Relaxed structures: Mn2FeNi3

Shear strain was applied to Mn2FeNi3 between [010] and [100]. The strain is the decrease of the right angle between them, in hundredths of a radian. Indices refer to the conventional cell of the ordered crystal (Pmmm). On the tetragonal axes of the simpler crystal in which Mn and Fe aren't told apart, [010] is of the type <001> and [100] is of the type <100>. Only the atoms relaxed in the strained cells.

Mn2FeNi3 (Pmmm), +2.25% shear strain between [010] and [100], spin-polarized, relaxed in PBEsol (VASP):
{"group": "P2/m", "cell": {"a": 2.628, "b": 7.837, "c": 3.327, "beta": 91.29}, "sites": [["Fe", "1a", 0, 0, 0], ["Mn", "2i", 0, 0.3297, 0], ["Ni", "1h", 0.5, 0.5, 0.5], ["Ni", "2l", 0.5, 0.1617, 0.5]]}

Mn2FeNi3 (Pmmm), +4.5% shear strain between [010] and [100], spin-polarized, relaxed in PBEsol (VASP):
{"group": "P2/m", "cell": {"a": 2.628, "b": 7.837, "c": 3.328, "beta": 92.58}, "sites": [["Fe", "1a", 0, 0, 0], ["Mn", "2i", 0, 0.3297, 0], ["Ni", "1h", 0.5, 0.5, 0.5], ["Ni", "2l", 0.5, 0.1618, 0.5]]}

Mn2FeNi3 (Pmmm), +6.75% shear strain between [010] and [100], spin-polarized, relaxed in PBEsol (VASP):
{"group": "P2/m", "cell": {"a": 2.629, "b": 7.837, "c": 3.329, "beta": 93.87}, "sites": [["Fe", "1a", 0, 0, 0], ["Mn", "2i", 0, 0.3297, 0], ["Ni", "1h", 0.5, 0.5, 0.5], ["Ni", "2l", 0.5, 0.1619, 0.5]]}
